Tetragonal Ca7Bi3O2 from first principles

Ca7Bi3O2 was modelled from Sr7Bi3O2 (I4/mmm) by replacing Sr by Ca.

The geometry is from PBEsol (our DFT code, 420 eV cutoff) under symmetry constraints. Values from the hybrid HSE06 (our DFT code), the machine-learned potential MACE-MPA-0 and r2SCAN (our DFT code) follow a separate relaxation.

Computing times, on virtual CPUs of a shared AMD EPYC server
Method | k-points | One run
PBEsol (our DFT code) | 6×6×6 | 47 s on 1 CPU
r2SCAN (our DFT code) | 6×6×6 | 54 s on 1 CPU
TM (VASP) | 6×6×6 | not given
HSE06 (our DFT code) | 6×6×6 | 55 s on 12 CPUs
MACE-MPA-0 | n/a | under 1 s on 1 CPU
One run is the wall time to compute the 12-atom cell from scratch, at fixed geometry with those k-points, plus any analysis of its bands, orbitals and charges, which differs between methods.

HSE06 tends to make a metal's bands too wide and its moments too large, so a GGA is often nearer to measurement. The density of states is a broadened average over interpolated bands, and can be 20% or more from the value at the Fermi level itself.

The crystal is tetragonal (I4/mmm). Its primitive cell in fractional coordinates:
a, b, c = 4.7, 4.7, 13.749 Å; α, β, γ = 99.84°, 80.16°, 90°
O 0.0876 0.9124 0.8248
O 0.9124 0.0876 0.1752
Ca 0 0 0
Ca 0.1997 0.8003 0.6006
Ca 0.8003 0.1997 0.3994
Ca 0.5937 0.9063 0.8125
Ca 0.4063 0.0937 0.1875
Ca 0.0937 0.4063 0.8125
Ca 0.9063 0.5937 0.1875
Bi 0.5 0.5 0
Bi 0.3201 0.6799 0.3598
Bi 0.6799 0.3201 0.6402

Formation energy (eV/atom): PBEsol gives −1.596, HSE06 gives −1.602, MACE-MPA-0 gives −1.603, r2SCAN gives −1.726
Volume per atom (Å³): PBEsol gives 24.55, HSE06 gives 25.47, MACE-MPA-0 gives 26.19, r2SCAN gives 25.19
Bulk modulus (GPa): PBEsol gives 44, MACE-MPA-0 gives 40, r2SCAN gives 44
Density of states within 0.4 eV of E_F (states/eV per atom): PBEsol gives 0.43, HSE06 gives 0.34, r2SCAN gives 0.39
Shear modulus (GPa): PBEsol gives 23, MACE-MPA-0 gives 28, r2SCAN gives 24
Debye temperature from elasticity (K): PBEsol gives 239, MACE-MPA-0 gives 265, r2SCAN gives 245

It has no band gap in PBEsol, and the states at the Fermi level are mainly Ca d. It has none in HSE06 either.

At 0 K, PBEsol finds no imaginary vibration at the zone centre.